Trigonal LaInSeTe from first principles

This crystal was built from LaInSTe (R3m; itself made from InTe by substitution) by replacing S by Se.

Structure relaxed by PBEsol in the program VASP. Also run on that structure: the hybrid HSE06@PBE (GPAW). Relaxed separately: the machine-learned potential MACE-MPA-0.

Computing times, on virtual CPUs of a shared server
Method | k-points | One run
PBEsol (VASP) | 8×8×8 | not given
revTPSS (VASP) | 8×8×8 | not given
HSE06@PBE (GPAW) | 5×5×5 | 18 min on 4 CPUs
MACE-MPA-0 | n/a | under 1 s on 1 CPU
One run is the wall time to compute the 4-atom cell from scratch, at fixed geometry with those k-points, plus any analysis of its bands, orbitals and charges, which differs between methods.

The HSE06@PBE k-mesh misses a band edge, which was reached by a step of 0.22 eV along the PBEsol bands. Spin-orbit coupling is left out of the properties listed below, though the crystal holds Te.

The crystal is trigonal (R3m). Its primitive cell in POSCAR format:
LaInSeTe
1.0
-4.4231 0 0
2.2115 -3.8305 0
2.2115 1.2768 7.7232
Se In Te La
1 1 1 1
Direct
0.4774 0.2387 0.7162
0.9985 0.9993 0.9978
0.5107 0.7554 0.2661
0.0133 0.5066 0.5199

La has 3 Se at 2.97 and 3 Te at 3.22 Å; In has 3 Se at 3.35 and 3 Te at 3.29 Å.

Property | Method and value
Band gap (eV) | PBEsol gives 0.51, HSE06@PBE gives 0.94
Formation energy (eV/atom) | PBEsol gives −1.152, MACE-MPA-0 gives −1.244
Volume per atom (Å³) | PBEsol gives 32.71, MACE-MPA-0 gives 35.29
Bulk modulus (GPa) | MACE-MPA-0 gives 32
Harmonic-mean electron mass (m_e) | PBEsol gives 0.683
Harmonic-mean hole mass (m_e) | PBEsol gives 0.23
Shear modulus (GPa) | MACE-MPA-0 gives 18
Debye temperature from elasticity (K) | MACE-MPA-0 gives 185

In PBEsol the gap is indirect; the valence edge is mainly In s, Te p and Se p.

At 0 K, local-orbital PBE in the program SIESTA finds no imaginary vibration at the zone centre.